Tetragonal Nb6Al2C from first principles

This crystal was built from V6Al2C (Immm) by replacing V by Nb.

How was it computed?
We optimised the atoms and lattice with plane-wave PBEsol in GPAW, keeping the symmetry.

Computing times, on virtual CPUs of a shared AMD EPYC server
Method | k-points | One run
PBEsol (GPAW) | 8×8×8 | 2.7 min on 4 CPUs
r2SCAN (VASP) | 8×8×8 | not given
One run is the wall time to compute the 9-atom cell from scratch, at fixed geometry with those k-points, plus any analysis of its bands, orbitals and charges, which differs between methods.

The formation energy's elemental references include diamond-cubic C. The density of states is a broadened average over interpolated bands, and can be 20% or more from the value at the Fermi level itself.

What does the calculation predict?
Formation energy (eV/atom): PBEsol gives −0.242
Volume per atom (Å³): PBEsol gives 16.11
Density of states at E_F (states/eV per atom): PBEsol gives 0.73

It has no band gap in PBEsol, and the states at the Fermi level are mainly Nb d. The machine-learned potential SevenNet-0 has no result, as it relaxes the crystal to another structure.

Where are the atoms?
The crystal is tetragonal (I4/mmm). Its primitive cell in POSCAR format:
Nb6Al2C
1.0
-3.1262 3.1262 3.7092
3.1262 -3.1262 3.7092
3.1262 3.1262 -3.7092
C Al Nb
1 2 6
Direct
0 0 0
0.25 0.75 0.5
0.75 0.25 0.5
0.2809 0.2809 0
0.7191 0.7191 0
0.2453 0.2453 0.4907
0.7547 0.7547 0.5093
0.7547 0.2453 0
0.2453 0.7547 0